Relaxed structures: NiPd

A uniaxial stress strained NiPd along [11-20]. Positive strain is tensile. Indices refer to the conventional cell of the ordered crystal (P-3m1). On the cubic axes of the simpler crystal in which Ni and Pd aren't told apart, [11-20] is of the type <110>. The atoms and the rest of the lattice relaxed, so that the only stress is the imposed one.

NiPd (P-3m1), -0.5% uniaxial strain along [11-20], spin-polarized, relaxed in PBE (VASP):
{"group": "C2/m", "cell": {"a": 4.653, "b": 2.667, "c": 12.858, "beta": 90.18}, "sites": [["Ni", "2a", 0, 0, 0], ["Ni", "4i", 0.1667, 0.5, 0.8508], ["Pd", "2c", 0, 0, 0.5], ["Pd", "4i", 0.1668, 0.5, 0.3149]]}

NiPd (P-3m1), -1% uniaxial strain along [11-20], spin-polarized, relaxed in PBE (VASP):
{"group": "C2/m", "cell": {"a": 4.663, "b": 2.653, "c": 12.871, "beta": 90.36}, "sites": [["Ni", "2a", 0, 0, 0], ["Ni", "4i", 0.1667, 0.5, 0.8508], ["Pd", "2c", 0, 0, 0.5], ["Pd", "4i", 0.1669, 0.5, 0.3149]]}

NiPd (P-3m1), -1.5% uniaxial strain along [11-20], spin-polarized, relaxed in PBE (VASP):
{"group": "C2/m", "cell": {"a": 4.673, "b": 2.64, "c": 12.884, "beta": 90.54}, "sites": [["Ni", "2a", 0, 0, 0], ["Ni", "4i", "1/6", 0.5, 0.8509], ["Pd", "2c", 0, 0, 0.5], ["Pd", "4i", 0.1672, 0.5, 0.3148]]}

NiPd (P-3m1), -1.5% uniaxial strain along [11-20], other dimensions held, spin-polarized, relaxed in PBE (VASP):
{"group": "C2/m", "cell": {"a": 4.642, "b": 2.64, "c": 12.844, "beta": 90.0}, "sites": [["Ni", "2a", 0, 0, 0], ["Ni", "4i", 0.1677, 0.5, 0.8509], ["Pd", "2c", 0, 0, 0.5], ["Pd", "4i", 0.1657, 0.5, 0.3149]]}
